Relaxed structures: ZnS

In ZnS, one S atom in 18 was replaced by P, As or Se. All runs used one cell of 36 atoms, in which the atoms and the lattice relaxed.

As substituting for S in ZnS (P63mc), 1 in 18, spin-polarized, relaxed in PBE (GPAW):
{"group": "R3m", "cell": {"a": 11.534, "c": 19.05}, "sites": [["As", "3a", 0, 0, 0.9877], ["S", "3a", 0, 0, 0.3207], ["S", "3a", 0, 0, 0.6528], ["S", "9b", 0.1092, 0.5546, 0.484], ["S", "9b", 0.1098, 0.5549, 0.8221], ["S", "9b", 0.1108, 0.5554, 0.1532], ["S", "18c", 0.0002, 0.3331, 0.3199], ["Zn", "3a", 0, 0, 0.1132], ["Zn", "3a", 0, 0, 0.4451], ["Zn", "3a", 0, 0, 0.7775], ["Zn", "9b", 0.107, 0.5535, 0.6076], ["Zn", "9b", 0.1109, 0.5554, 0.9453], ["Zn", "9b", 0.111, 0.5555, 0.2776], ["Zn", "18c", 0.0002, 0.3353, 0.7774]]}

Se substituting for S in ZnS (P63mc), 1 in 18, relaxed in PBE (GPAW):
{"group": "R3m", "cell": {"a": 11.561, "c": 18.961}, "sites": [["S", "3a", 0, 0, 0.3197], ["S", "3a", 0, 0, 0.6529], ["S", "9b", 0.1098, 0.5549, 0.8206], ["S", "9b", 0.11, 0.555, 0.4849], ["S", "9b", 0.1111, 0.5555, 0.1529], ["S", "18c", 0.0011, 0.3335, 0.3196], ["Se", "3a", 0, 0, 0.9863], ["Zn", "3a", 0, 0, 0.1157], ["Zn", "3a", 0, 0, 0.4445], ["Zn", "3a", 0, 0, 0.7779], ["Zn", "9b", 0.1035, 0.5518, 0.6091], ["Zn", "9b", 0.1107, 0.5554, 0.9451], ["Zn", "9b", 0.111, 0.222, 0.6109], ["Zn", "18c", 0.0007, 0.3335, 0.1108]]}
